Magnetic moments of Mg4MnNi3O8 (R-3m)

The starting structure is that of Li4MnNi3O8 (R-3m), with Li replaced by Mg.

VASP relaxed the atoms and the lattice in PBE+U, with PBE PAW potentials (O, Mg, Mn_pv, Ni_pv), a 520 eV cutoff, Gaussian smearing of 0.05 eV, U = 3.9 eV on Mn d, U = 6.2 eV on Ni d and 5×5×5 k-points along the computed cell's own vectors. r2SCAN was run once at that geometry, with no U, from the same starting spins. The spins are collinear and spin–orbit coupling is left out, so no moment has an orbital part. An atom's moment is the part within a sphere round it, so the atoms' moments needn't add up to the cell's. In a test, such moments on V to Ni lay typically 0.2 to 0.4 μB from measured ordered moments. In a test, a search of spin orders like the one below ended with antiparallel spins for three in four known antiferromagnets, and with parallel ones for seven in eight ferromagnets.

Computing times, on virtual CPUs of a shared server
Method | k-points | Work | Runs | Total CPU time
PBE+U (VASP) | 5×5×5 | 1 cell of 16 atoms, relaxed | 4 | 41 min
r2SCAN (VASP) | 5×5×5 | 1 cell of 16 atoms, fixed geometry | 1 | 19 min
A total includes any relaxation, mostly from another method's geometry, and further runs for band edges, spin states, other properties or references, whose cells and meshes can differ.

The PBE+U formation energy is against the pure elements, each relaxed by the same method but with no U on Mn or Ni. It includes the fitted corrections of Wang et al. (2021) that the Materials Project uses: −0.687 eV for each O, −1.668 eV for each Mn and −2.541 eV for each Ni. In a test on known compounds, such values lay typically 0.05 eV per atom from measured enthalpies, and over 0.18 in one case of ten. It doesn't show whether the crystal is stable against other compounds.

Net spin moment of the 16-atom cell: PBE+U gives 11.00 μB, r2SCAN gives 11.00 μB
Formation energy: PBE+U gives −2.241 eV/atom
Volume: PBE+U gives 9.71 Å³ per atom

In PBE+U the state given has parallel spins, and a gap at the computed k-points. Its spins started with sizes of 5 μB on Mn and 3 μB on Ni. The crystal was first relaxed from a start with parallel spins, and two other patterns of signs were then tried at that geometry. The first state is the one given. The nearest other had antiparallel spins that don't cancel, with a net moment of 7.00 μB for this cell, and lay 4 meV per atom of Mn or Ni above it. So small a difference leaves the true order open. The relaxation kept the symmetry of the atoms and their starting spins. Any distortions of under 0.02 Å were then averaged out.

The crystal is trigonal (R-3m). Its 16-atom cell in fractional coordinates:
a, b, c = 6.028, 6.028, 6.028 Å; α, β, γ = 60.15°, 60.15°, 60.15°
O 0.2467 0.7556 0.7556
O 0.7533 0.2444 0.2444
O 0.7556 0.7556 0.2467
O 0.2444 0.2444 0.7533
O 0.7492 0.7492 0.7492
O 0.2508 0.2508 0.2508
O 0.7556 0.2467 0.7556
O 0.2444 0.7533 0.2444
Mg 0 0.5 0.5
Mg 0.5 0.5 0
Mg 0 0 0
Mg 0.5 0 0.5
Mn 0.5 0.5 0.5
Ni 0.5 0 0
Ni 0 0 0.5
Ni 0 0.5 0

Spin moments in μB, in the same order of atoms:
PBE+U: 0.09 0.09 0.09 0.09 0.09 0.09 0.09 0.09 0.01 0.01 0.01 0.01 4.58 1.78 1.78 1.78
r2SCAN: 0.14 0.14 0.14 0.14 0.15 0.15 0.14 0.14 0.01 0.01 0.01 0.01 4.50 1.67 1.67 1.67